Relaxed structures: MnFePtNi

In MnFePtNi, every Ni atom was replaced by Co or Pd. Each began in the structure of MnFePtNi, and the atoms and the lattice relaxed within its symmetry.

MnFePtNi (Cmmm), spin-polarized, relaxed in PBEsol (Quantum ESPRESSO) (doubtful):
{"group": "Cmmm", "cell": {"a": 7.196, "b": 10.4, "c": 2.657}, "sites": [["Fe", "4j", 0, 0.3748, 0.5], ["Mn", "4e", 0.25, 0.25, 0], ["Ni", "4j", 0, 0.1354, 0.5], ["Pt", "4g", 0.2432, 0, 0]]}

MnFePtPd (Cmmm), held on the lattice of MnFePtNi, spin-polarized, relaxed in PBEsol (Quantum ESPRESSO):
{"group": "Cmmm", "cell": {"a": 7.196, "b": 10.399, "c": 2.657}, "sites": [["Fe", "4j", 0, 0.3714, 0.5], ["Mn", "4e", 0.25, 0.25, 0], ["Pd", "4j", 0, 0.1303, 0.5], ["Pt", "4g", 0.2335, 0.5, 0]]}
